Relaxed structures: La2Se3

In La2Se3, a fraction x of the La atoms was replaced by Y. Every composition used one cell of 20 atoms with 8 of these sites, and the atoms and the lattice relaxed.

La2Se3 (Fddd), relaxed in HSE06 (our DFT code):
{"group": "Fddd", "origin": 2, "cell": {"a": 8.842, "b": 12.227, "c": 26.013}, "sites": [["La", "16g", 0.125, 0.125, 0.3692], ["La", "16g", 0.125, 0.125, 0.5397], ["Se", "16e", 0.1036, 0.375, 0.875], ["Se", "32h", 0.1072, 0.3681, 0.7031]]}

La2Se3 (Fddd), relaxed in PBEsol (our DFT code):
{"group": "Fddd", "origin": 2, "cell": {"a": 8.76, "b": 12.062, "c": 25.688}, "sites": [["La", "16g", 0.125, 0.125, 0.3688], ["La", "16g", 0.125, 0.125, 0.5394], ["Se", "16e", 0.1042, 0.375, 0.875], ["Se", "32h", 0.107, 0.3693, 0.7032]]}

La2Se3 (Fddd), relaxed in r2SCAN (our DFT code):
{"group": "Fddd", "origin": 2, "cell": {"a": 8.849, "b": 12.239, "c": 26.06}, "sites": [["La", "16g", 0.125, 0.125, 0.0395], ["La", "16g", 0.125, 0.125, 0.3809], ["Se", "16e", 0.104, 0.375, 0.375], ["Se", "32h", 0.1076, 0.3685, 0.2033]]}

La2Se3 (Fddd), relaxed in SOGGA11 (VASP):
{"group": "Fddd", "origin": 2, "cell": {"a": 9.108, "b": 12.26, "c": 26.035}, "sites": [["La", "16g", 0.125, 0.125, 0.3666], ["La", "16g", 0.125, 0.125, 0.537], ["Se", "16e", 0.0884, 0.375, 0.875], ["Se", "32h", 0.0989, 0.3647, 0.6998]]}

La2Se3 (Fddd), relaxed in r2SCAN+D3(BJ) (our DFT code):
{"group": "Fddd", "origin": 2, "cell": {"a": 8.784, "b": 12.157, "c": 25.923}, "sites": [["La", "16g", 0.125, 0.125, 0.0395], ["La", "16g", 0.125, 0.125, 0.3809], ["Se", "16e", 0.1065, 0.375, 0.375], ["Se", "32h", 0.1089, 0.3699, 0.2038]]}

La7YSe12 (C2), relaxed in PBEsol (our DFT code):
{"group": "C2", "cell": {"a": 8.752, "b": 25.322, "c": 7.386, "beta": 125.69}, "sites": [["La", "2a", 0, 0.2413, 0], ["La", "2a", 0, 0.4142, 0], ["La", "2a", 0, 0.5862, 0], ["La", "2a", 0, 0.7545, 0], ["La", "2b", 0, 0.0091, 0.5], ["La", "2b", 0, 0.496, 0.5], ["La", "2b", 0, 0.8352, 0.5], ["Se", "4c", 0.221, 0.6696, 0.9716], ["Se", "4c", 0.2259, 0.5826, 0.4934], ["Se", "4c", 0.226, 0.7466, 0.4993], ["Se", "4c", 0.2313, 0.5002, 0.0004], ["Se", "4c", 0.2357, 0.9228, 0.5094], ["Se", "4c", 0.2372, 0.3272, 0.0093], ["Y", "2b", 0, 0.6655, 0.5]]}

La7YSe12 (C2), relaxed in r2SCAN (our DFT code):
{"group": "C2", "cell": {"a": 8.837, "b": 25.7, "c": 7.483, "beta": 125.58}, "sites": [["La", "2a", 0, 0.2416, 0], ["La", "2a", 0, 0.4143, 0], ["La", "2a", 0, 0.5862, 0], ["La", "2a", 0, 0.7544, 0], ["La", "2b", 0, 0.0087, 0.5], ["La", "2b", 0, 0.4963, 0.5], ["La", "2b", 0, 0.835, 0.5], ["Se", "4c", 0.2203, 0.6697, 0.9695], ["Se", "4c", 0.225, 0.5825, 0.4913], ["Se", "4c", 0.2254, 0.7465, 0.4993], ["Se", "4c", 0.2308, 0.5003, 0.0005], ["Se", "4c", 0.2372, 0.9227, 0.511], ["Se", "4c", 0.2385, 0.3273, 0.0107], ["Y", "2b", 0, 0.6656, 0.5]]}

LaYSe3 (Fdd2), relaxed in PBEsol (our DFT code):
{"group": "Fdd2", "cell": {"a": 8.436, "b": 11.724, "c": 24.985}, "sites": [["La", "8a", 0, 0, 0.4155], ["La", "8a", 0, 0, 0.7544], ["Se", "16b", 0.0073, 0.2477, 0.9185], ["Se", "16b", 0.0129, 0.2555, 0.7534], ["Se", "16b", 0.0181, 0.2401, 0.5781], ["Y", "8a", 0, 0, 0.2453], ["Y", "8a", 0, 0, 0.5848]]}

LaYSe3 (Fdd2), relaxed in r2SCAN (our DFT code):
{"group": "Fdd2", "cell": {"a": 8.537, "b": 11.891, "c": 25.335}, "sites": [["La", "8a", 0, 0, 0.4153], ["La", "8a", 0, 0, 0.7545], ["Se", "16b", 0.008, 0.2489, 0.9189], ["Se", "16b", 0.0147, 0.2559, 0.7534], ["Se", "16b", 0.0184, 0.2387, 0.5778], ["Y", "8a", 0, 0, 0.2454], ["Y", "8a", 0, 0, 0.5846]]}

LaYSe3 (Fdd2), relaxed in SOGGA11 (VASP):
{"group": "Fdd2", "cell": {"a": 8.726, "b": 12.041, "c": 25.479}, "sites": [["La", "8a", 0, 0, 0.4159], ["La", "8a", 0, 0, 0.7551], ["Se", "16b", 0.0163, 0.2534, 0.921], ["Se", "16b", 0.0226, 0.255, 0.7525], ["Se", "16b", 0.0235, 0.2354, 0.576], ["Y", "8a", 0, 0, 0.246], ["Y", "8a", 0, 0, 0.5839]]}

LaYSe3 (Fdd2), relaxed in r2SCAN+D3(BJ) (our DFT code):
{"group": "Fdd2", "cell": {"a": 8.468, "b": 11.811, "c": 25.201}, "sites": [["La", "8a", 0, 0, 0.4155], ["La", "8a", 0, 0, 0.7542], ["Se", "16b", 0.0063, 0.2475, 0.9183], ["Se", "16b", 0.0122, 0.2559, 0.7535], ["Se", "16b", 0.017, 0.24, 0.5783], ["Y", "8a", 0, 0, 0.2455], ["Y", "8a", 0, 0, 0.5847]]}

LaY3Se6 (Fdd2), relaxed in PBEsol (our DFT code):
{"group": "Fdd2", "cell": {"a": 8.149, "b": 11.486, "c": 24.937}, "sites": [["La", "8a", 0, 0, 0.4149], ["Se", "16b", 0.0049, 0.2454, 0.578], ["Se", "16b", 0.0052, 0.2504, 0.7533], ["Se", "16b", 0.0096, 0.2439, 0.92], ["Y", "8a", 0, 0, 0.2471], ["Y", "8a", 0, 0, 0.5836], ["Y", "8a", 0, 0, 0.7517]]}

LaY3Se6 (Fdd2), relaxed in r2SCAN (our DFT code):
{"group": "Fdd2", "cell": {"a": 8.267, "b": 11.656, "c": 25.262}, "sites": [["La", "8a", 0, 0, 0.4148], ["Se", "16b", 0.0064, 0.2436, 0.5773], ["Se", "16b", 0.0079, 0.2505, 0.7533], ["Se", "16b", 0.0113, 0.2455, 0.9206], ["Y", "8a", 0, 0, 0.2468], ["Y", "8a", 0, 0, 0.5836], ["Y", "8a", 0, 0, 0.7522]]}

Y2Se3 (Fddd), relaxed in r2SCAN+D3(BJ) (our DFT code):
{"group": "Fddd", "origin": 2, "cell": {"a": 8.168, "b": 11.452, "c": 24.378}, "sites": [["Se", "16e", 0.1182, 0.375, 0.875], ["Se", "32h", 0.1178, 0.3728, 0.7063], ["Y", "16g", 0.125, 0.125, 0.3722], ["Y", "16g", 0.125, 0.125, 0.5409]]}
